Relaxed structures: GeSi2N4

A uniaxial stress strained GeSi2N4 along [100]. Positive strain is tensile. Indices refer to the conventional cell of the ordered crystal (Imma). On the cubic axes of the simpler crystal in which Si and Ge aren't told apart, [100] is of the type <110>. The atoms and the rest of the lattice relaxed, so that the only stress is the imposed one.

GeSi2N4 (Imma), -1.2% uniaxial strain along [100], relaxed in PBEsol (VASP):
{"group": "Imma", "cell": {"a": 5.517, "b": 5.602, "c": 7.951}, "sites": [["Ge", "4b", 0, 0, 0.5], ["N", "8h", 0, 0.0158, 0.2508], ["N", "8i", 0.2449, 0.25, 0.4882], ["Si", "4c", 0.25, 0.25, 0.25], ["Si", "4e", 0, 0.25, 0.877]]}

GeSi2N4 (Imma), +1.2% uniaxial strain along [100], relaxed in PBEsol (VASP):
{"group": "Imma", "cell": {"a": 5.607, "b": 5.651, "c": 7.879}, "sites": [["Ge", "4c", 0.25, 0.25, 0.25], ["N", "8h", 0, 0.0063, 0.2612], ["N", "8i", 0.2334, 0.25, 0.5001], ["Si", "4b", 0, 0, 0.5], ["Si", "4e", 0, 0.25, 0.8717]]}

GeSi2N4 (Imma), +2.4% uniaxial strain along [100], relaxed in PBEsol (VASP):
{"group": "Imma", "cell": {"a": 5.61, "b": 5.718, "c": 7.842}, "sites": [["Ge", "4c", 0.25, 0.25, 0.25], ["N", "8h", 0, 0.0068, 0.261], ["N", "8i", 0.233, 0.25, 0.5006], ["Si", "4b", 0, 0, 0.5], ["Si", "4e", 0, 0.25, 0.8711]]}

GeSi2N4 (Imma), +2.4% uniaxial strain along [100], other dimensions held, relaxed in PBEsol (VASP):
{"group": "Imma", "cell": {"a": 5.604, "b": 5.718, "c": 7.915}, "sites": [["Ge", "4c", 0.25, 0.25, 0.25], ["N", "8h", 0, 0.0064, 0.2615], ["N", "8i", 0.2334, 0.25, 0.5], ["Si", "4b", 0, 0, 0.5], ["Si", "4e", 0, 0.25, 0.8711]]}
